Relaxed structures: V3Ir

In V3Ir, one V atom in 24 was replaced by Sn or Sb. All runs used one cell of 32 atoms, in which the atoms and the lattice relaxed.

V3Ir (Pm-3n), relaxed in r2SCAN+D3(BJ)+SOC:
{"group": "Pm-3n", "cell": {"a": 4.731}, "sites": [["Ir", "2a", 0, 0, 0], ["V", "6c", 0, 0.5, 0.25]]}

Sn substituting for V in V3Ir (Pm-3n), 1 in 24, relaxed in r2SCAN:
{"group": "I-4m2", "cell": {"a": 9.533, "c": 9.618}, "sites": [["Ir", "8i", 0, 0.2446, 0.8788], ["Ir", "8i", 0, 0.2485, 0.3743], ["Sn", "2d", 0, 0.5, 0.75], ["V", "2a", 0, 0, 0], ["V", "2b", 0, 0, 0.5], ["V", "2c", 0, 0.5, 0.25], ["V", "4e", 0, 0, 0.25], ["V", "4f", 0, 0.5, 0.0185], ["V", "16j", 0.1254, 0.2503, 0.1266], ["V", "16j", 0.126, 0.2486, 0.625]]}

Sn substituting for V in V3Ir (Pm-3n), 1 in 24, relaxed in PBEsol:
{"group": "I-4m2", "cell": {"a": 9.483, "c": 9.558}, "sites": [["Ir", "8i", 0, 0.2444, 0.8787], ["Ir", "8i", 0, 0.2484, 0.3743], ["Sn", "2d", 0, 0.5, 0.75], ["V", "2a", 0, 0, 0], ["V", "2b", 0, 0, 0.5], ["V", "2c", 0, 0.5, 0.25], ["V", "4e", 0, 0, 0.2503], ["V", "4f", 0, 0.5, 0.0182], ["V", "16j", 0.1254, 0.2504, 0.1266], ["V", "16j", 0.126, 0.2484, 0.625]]}

Sn substituting for V in V3Ir (Pm-3n), 1 in 24, relaxed in r2SCAN+D3(BJ)+SOC:
{"group": "I-4m2", "cell": {"a": 9.483, "c": 9.564}, "sites": [["Ir", "8i", 0, 0.2448, 0.8787], ["Ir", "8i", 0, 0.2484, 0.3743], ["Sn", "2d", 0, 0.5, 0.75], ["V", "2a", 0, 0, 0], ["V", "2b", 0, 0, 0.5], ["V", "2c", 0, 0.5, 0.25], ["V", "4e", 0, 0, 0.2501], ["V", "4f", 0, 0.5, 0.0182], ["V", "16j", 0.1254, 0.2503, 0.1265], ["V", "16j", 0.126, 0.2487, 0.625]]}

Sn substituting for V in V3Ir (Pm-3n), 1 in 24, relaxed in HSE06:
{"group": "I-4m2", "cell": {"a": 9.482, "c": 9.576}, "sites": [["Ir", "8i", 0, 0.2451, 0.8791], ["Ir", "8i", 0, 0.2483, 0.3742], ["Sn", "2d", 0, 0.5, 0.75], ["V", "2a", 0, 0, 0], ["V", "2b", 0, 0, 0.5], ["V", "2c", 0, 0.5, 0.25], ["V", "4e", 0, 0, 0.2497], ["V", "4f", 0, 0.5, 0.0195], ["V", "16j", 0.1254, 0.25, 0.1266], ["V", "16j", 0.1258, 0.2487, 0.625]]}

Sb substituting for V in V3Ir (Pm-3n), 1 in 24, relaxed in r2SCAN:
{"group": "I-4m2", "cell": {"a": 9.538, "c": 9.608}, "sites": [["Ir", "8i", 0, 0.2436, 0.878], ["Ir", "8i", 0, 0.2489, 0.3745], ["Sb", "2d", 0, 0.5, 0.75], ["V", "2a", 0, 0, 0], ["V", "2b", 0, 0, 0.5], ["V", "2c", 0, 0.5, 0.25], ["V", "4e", 0, 0, 0.2507], ["V", "4f", 0, 0.5, 0.0169], ["V", "16j", 0.1249, 0.2508, 0.1261], ["V", "16j", 0.1264, 0.2479, 0.6249]]}

Sb substituting for V in V3Ir (Pm-3n), 1 in 24, relaxed in PBEsol:
{"group": "I-4m2", "cell": {"a": 9.488, "c": 9.548}, "sites": [["Ir", "8i", 0, 0.2435, 0.878], ["Ir", "8i", 0, 0.2488, 0.3744], ["Sb", "2d", 0, 0.5, 0.75], ["V", "2a", 0, 0, 0], ["V", "2b", 0, 0, 0.5], ["V", "2c", 0, 0.5, 0.25], ["V", "4e", 0, 0, 0.2509], ["V", "4f", 0, 0.5, 0.0167], ["V", "16j", 0.125, 0.2508, 0.1261], ["V", "16j", 0.1263, 0.2478, 0.6249]]}

Sb substituting for V in V3Ir (Pm-3n), 1 in 24, relaxed in r2SCAN+D3(BJ)+SOC:
{"group": "I-4m2", "cell": {"a": 9.488, "c": 9.555}, "sites": [["Ir", "8i", 0, 0.2438, 0.878], ["Ir", "8i", 0, 0.2489, 0.3745], ["Sb", "2d", 0, 0.5, 0.75], ["V", "2a", 0, 0, 0], ["V", "2b", 0, 0, 0.5], ["V", "2c", 0, 0.5, 0.25], ["V", "4e", 0, 0, 0.2507], ["V", "4f", 0, 0.5, 0.0167], ["V", "16j", 0.125, 0.2507, 0.1261], ["V", "16j", 0.1263, 0.248, 0.6248]]}

Sb substituting for V in V3Ir (Pm-3n), 1 in 24, relaxed in HSE06:
{"group": "I-4m2", "cell": {"a": 9.487, "c": 9.562}, "sites": [["Ir", "8i", 0, 0.2443, 0.878], ["Ir", "8i", 0, 0.2489, 0.3744], ["Sb", "2d", 0, 0.5, 0.75], ["V", "2a", 0, 0, 0], ["V", "2b", 0, 0, 0.5], ["V", "2c", 0, 0.5, 0.25], ["V", "4e", 0, 0, 0.2506], ["V", "4f", 0, 0.5, 0.0182], ["V", "16j", 0.1251, 0.2505, 0.1261], ["V", "16j", 0.1263, 0.2479, 0.6249]]}
